Relaxed structures: SrAgVTe3

Films of SrAgVTe3 with (010) faces were cut to different thicknesses. Each has the bulk's composition, and bare surfaces. Indices refer to the conventional cell of the ordered crystal (P21/m). The in-plane lattice was held at the bulk's, and all atoms relaxed.

The (010) surface of SrAgVTe3 (P21/m), 4.2 Å film, spin-polarized, relaxed in PBEsol:
12
Lattice="9.8117 0.0002 0 -2.1385 7.6039 0 0 0 15.0946" pbc="T T F"
Te 4.047 7.315 5.836
Te 3.793 3.138 5.88
Ag 8.649 0.155 6.838
V 5.066 5.211 6.971
Te 7.713 5.226 7.097
Sr 1.487 5.443 7.077
Sr 6.186 2.161 8.018
Te -0.039 2.378 7.998
V 2.607 2.393 8.123
Ag -0.976 7.449 8.257
Te 3.88 4.466 9.215
Te 3.626 0.289 9.258

The (010) surface of SrAgVTe3 (P21/m), 6.3 Å film, spin-polarized, relaxed in PBEsol:
18
Lattice="9.8117 0.0002 0 -2.1385 7.6039 0 0 0 17.1892" pbc="T T F"
Te 0.77 1.527 5.946
Te 4.957 3.35 6.385
Sr 0.32 6.363 6.374
Te 4.162 6.791 6.546
Ag 6.765 7.057 7.044
V 2.818 2.519 7.43
Te 3.882 0.474 8.595
Ag 0.65 1.162 8.595
Sr 6.837 1.82 8.595
Te 1.883 4.651 8.595
V 4.502 4.937 8.595
Te 7.996 5.115 8.595
V 2.818 2.519 9.759
Ag 6.765 7.057 10.146
Te 4.162 6.791 10.643
Te 4.957 3.35 10.804
Sr 0.32 6.363 10.815
Te 0.77 1.527 11.243

The (010) surface of SrAgVTe3 (P21/m), 8.4 Å film, spin-polarized, relaxed in PBEsol:
24
Lattice="9.8117 0.0002 0 -2.1385 7.6039 0 0 0 19.2839" pbc="T T F"
Te 0.805 1.411 5.896
Te 4.998 3.166 6.119
Te 4.142 6.85 6.331
Sr 0.84 6.4 6.709
Ag 6.793 6.961 6.73
V 2.845 2.365 7.201
Sr 7.185 1.842 8.146
V 4.919 4.919 8.204
Te 7.975 5.26 8.477
Ag 0.656 0.804 8.674
Te 2.29 4.303 8.793
Te 3.391 0.758 9.165
Te 4.283 6.846 10.119
Te 5.383 3.302 10.491
Ag 7.017 6.8 10.61
Te -0.302 2.344 10.806
V 2.755 2.685 11.08
Sr 0.488 5.762 11.138
V 4.828 5.239 12.083
Ag 0.881 0.643 12.553
Sr 6.833 1.205 12.575
Te 3.531 0.754 12.953
Te 2.675 4.439 13.165
Te 6.869 6.193 13.388
